Relaxed structures: CaZnF4

In CaZnF4, every Ca atom was replaced by Mg, Mn or Cd. Each began in the structure of CaZnF4, and the atoms and the lattice relaxed within its symmetry.

CdZnF4 (I41/a), held on the lattice of CaZnF4, relaxed in PBE (VASP):
{"group": "I4_1/a", "origin": 2, "cell": {"a": 5.351, "c": 11.225}, "sites": [["Cd", "4b", 0, 0.25, 0.625], ["F", "16f", 0.1825, 0.011, 0.7876], ["Zn", "4a", 0, 0.25, 0.125]]}
